NbPtGe (P21/m)

The starting structure is a calculated one from the Alexandria database (agm005703421).

Method
Structure relaxed by r2SCAN in our DFT code. Also run on that structure: the hybrid HSE06 (our DFT code). Relaxed separately: PBEsol (our DFT code).

Computing times, on virtual CPUs of a shared AMD EPYC server
Method | k-points | One run
r2SCAN (our DFT code) | 5×8×3 | 79 s on 2 CPUs
r2SCAN (VASP) | 5×8×3 | not given
PBEsol (our DFT code) | 5×8×3 | 2.2 min on 1 CPU
r2SCAN+SOC (our DFT code) | 5×8×3 | 86 s on 6 CPUs
HSE06 (our DFT code) | 5×8×3 | 60 s on 12 CPUs
HSE03 (our DFT code) | 5×8×3 | 56 s on 12 CPUs
One run is the wall time to compute the 18-atom cell from scratch, at fixed geometry with those k-points, plus any analysis of its bands, orbitals and charges, which differs between methods.

HSE06 tends to make a metal's bands too wide and its moments too large, so a GGA is often nearer to measurement. The density of states is a broadened average over interpolated bands, and can be 20% or more from the value at the Fermi level itself.

Structure
The crystal is monoclinic (P21/m). Its primitive cell in extended XYZ format, in Å:
18
Lattice="6.6592 0 0.0442 0 3.8483 0 -0.1227 0 11.3265" pbc="T T T"
Ge 1.479 2.886 4.638
Ge 5.058 0.962 6.733
Ge 1.693 2.886 8.519
Ge 4.843 0.962 2.852
Ge 4.988 2.886 10.273
Ge 1.549 0.962 1.098
Nb 0.097 2.886 2.355
Nb 6.44 0.962 9.016
Nb 3.551 2.886 1.189
Nb 2.986 0.962 10.181
Nb 4.137 2.886 4.939
Nb 2.399 0.962 6.432
Pt 0.058 2.886 6.71
Pt 6.478 0.962 4.661
Pt 0.921 2.886 10.902
Pt 5.615 0.962 0.469
Pt 4.035 2.886 7.971
Pt 2.501 0.962 3.4

Properties
Property | Method and value
Formation energy (eV/atom) | r2SCAN gives −0.567, PBEsol gives −0.576
Volume per atom (Å³) | r2SCAN gives 16.13, PBEsol gives 15.79
Bulk modulus (GPa) | PBEsol gives 214
Density of states within 0.4 eV of E_F (states/eV per atom) | r2SCAN gives 0.47, HSE06 gives 0.36, PBEsol gives 0.64
Shear modulus (GPa) | PBEsol gives 76
Debye temperature from elasticity (K) | PBEsol gives 326

It has no band gap in r2SCAN, and the states at the Fermi level are mainly Nb d and Pt d. It has none in HSE06 or HSE03 either.

Experiment
A sample of this composition has been made, with a cell that fits Pnma (Ackerbauer, 2009).

Stability
At 0 K, PBEsol finds no imaginary vibration at the zone centre.